Crystal record: InAuSb (F-43m)

InAuSb was derived from InNiSb (F-43m) by replacing Ni by Au.

Method
We optimised the atoms and lattice with plane-wave r2SCAN in VASP, keeping the symmetry. We then ran RPA@r2SCAN (VASP) on the result. For comparison we relaxed it with the hybrid HSE06 (VASP) and PBEsol (Quantum ESPRESSO).

Computing times, on virtual CPUs of a shared AMD EPYC server
Method | k-points | One run
r2SCAN (VASP) | 11×11×11 | not given
r2SCAN (GPAW) | 11×11×11 | 3.6 min on 2 CPUs
PBEsol (Quantum ESPRESSO) | 11×11×11 | not given
MS2 (GPAW) | 11×11×11 | 1.7 min on 4 CPUs
OFR2 (VASP) | 11×11×11 | not given
HSE06 (VASP) | 10×10×10 | not given
HSE12s (VASP) | 10×10×10 | not given
RPA@r2SCAN (VASP) | n/a | not given
One run is the wall time to compute the 3-atom cell from scratch, at fixed geometry with those k-points, plus any analysis of its bands, orbitals and charges, which differs between methods. HSE06 (VASP) takes its exact exchange from every second k-point along each axis. The RPA's time for a cell covers about twenty starts of its program, on the primitive cell and several k-meshes, which count as one run.

r2SCAN: This metal's shear constants change too much with the k-mesh or smearing to give. The RPA's numerical error is about 5 meV per atom in a crystal with a clear gap and 15 in one without, or at times three times that, so it doesn't resolve smaller differences. The Fermi velocity is from interpolated bands, which at times puts it 10 to 20% too low. HSE06 tends to make a metal's bands too wide and its moments too large, so a GGA is often nearer to measurement. The density of states is a broadened average over interpolated bands, and can be 20% or more from the value at the Fermi level itself.

Structure
The crystal is cubic (F-43m). Its primitive cell in fractional coordinates:
a, b, c = 4.751, 4.751, 4.751 Å; α, β, γ = 60°, 60°, 60°
Au 0 0 0
In 0.75 0.75 0.75
Sb 0.25 0.25 0.25

Stability
At 0 K, the machine-learned potential SevenNet-0 finds a vibration that is very soft or unstable.

Properties
Formation energy (eV/atom): r2SCAN gives −0.077, HSE06 gives −0.073, PBEsol gives −0.075, RPA@r2SCAN gives −0.031
Volume per atom (Å³): r2SCAN gives 25.28, HSE06 gives 25.19, PBEsol gives 24.63
Density of states at E_F (states/eV per atom): r2SCAN gives 0.53, HSE06 gives 0.48, PBEsol gives 0.55
Highest phonon at Γ (cm⁻¹): PBEsol gives 106
Mean Fermi velocity (10⁵ m/s): r2SCAN gives 8.3, HSE06 gives 9.2, PBEsol gives 8.0

It has no band gap in r2SCAN. It has none in HSE06 or HSE12s either.